Computed properties of BiGa2FeO6 (R3)

This crystal was modelled from BiIn2FeO6 (R3) by replacing In by Ga.

Method
Our DFT code relaxed the cell in HSE06, with our DFT code's soft PAW datasets, plane waves to 420 eV, Gaussian smearing of 0.02 eV, and energies, forces and stresses corrected to twice the k-points along each axis by r2SCAN's change. That geometry also served for G0W0@HSE06 (VASP). A copy was also relaxed with r2SCAN (our DFT code).

Computing times, on virtual CPUs of a shared AMD EPYC server
Method | k-points | One run
HSE06 (our DFT code) | 3×3×3 | 88 s on 1 CPU
r2SCAN (our DFT code) | 5×5×5 | 70 s on 1 CPU
r2SCAN+rVV10 (our DFT code) | 5×5×5 | 38 s on 1 CPU
TASK (VASP) | 5×5×5 | not given
r2SCANh (our DFT code) | 3×3×3 | 1.7 min on 1 CPU
G0W0@HSE06 (VASP) | 3×3×3 | not given
evGW@r2SCAN (VASP) | 2×2×2 | not given
PBEsol+DMFT (w2dynamics) | 8×8×8 | not given
One run is the wall time to compute the 10-atom cell from scratch, at fixed geometry with those k-points, plus any analysis of its bands, orbitals and charges, which differs between methods. Semilocal runs correct the energies, forces and stresses of HSE06 (our DFT code) and r2SCANh (our DFT code) for a coarse k-mesh, and a single run's time leaves them out. DMFT's k-points and times are for primitive cells, which can have fewer atoms, and one run covers its bands and all the iterations of its loop.

The G0W0@HSE06 k-mesh misses a band edge, which was reached by a step of 0.10 eV along the r2SCAN bands. Spin-orbit coupling is left out of the properties listed below, though the crystal holds Bi. The HSE06 k-mesh is coarse, which can put its gap about 0.05 eV off. Bulk BiGa2FeO6 was computed with parallel spins. At its relaxed geometry under PBEsol, the lower of two antiparallel starts ends about 20 meV per magnetic atom lower, so the moment, gap and stability given are not the ground state's.

Structure
The crystal is trigonal, R3 (No. 146, hexagonal axes), with a = 5.271 Å, c = 13.756 Å. Its sites are O 9b (0.0234, 0.4323, 0.0519), 9b (0.3458, 0.3120, 0.2135); Fe 3a (0, 0, 0.4889); Ga 3a (0, 0, 0.2784), 3a (0, 0, 0.7855); Bi 3a (0, 0, 0.0094).

Properties
Property | Method and value
Band gap (eV) | HSE06 gives 2.74, G0W0@HSE06 gives 3.63, r2SCAN gives 1.38
Formation energy (eV/atom) | HSE06 gives −1.572, r2SCAN gives −1.667
Spin moment per atom (μB) | HSE06 gives 0.50, r2SCAN gives 0.50
Volume per atom (Å³) | HSE06 gives 11.03, r2SCAN gives 11.04

In Quantum ESPRESSO, PBEsol gives a band gap of 0.78 eV (while in our DFT code it gives 0.69 eV). evGW@r2SCAN tends to overestimate gaps. The self-consistent evGW@r2SCAN in the program VASP gives a band gap of 3.85 eV. Dynamical mean-field theory (PBEsol+DMFT in w2dynamics; U = 7.2 eV and J = 0.82 eV on Fe d; a static U of 8 eV on O p) describes the paramagnet at 600 K. Such results depend on U and J, and a gap is typically 0.6 eV off. The paramagnet is an insulator, whose states are 29% Fe d just below the gap and 34% just above. It has a gap of about 4.0 eV and unscreened d moments of up to 4.7 μB.

Stability
At 0 K, PBEsol in our DFT code finds no imaginary vibration at the zone centre.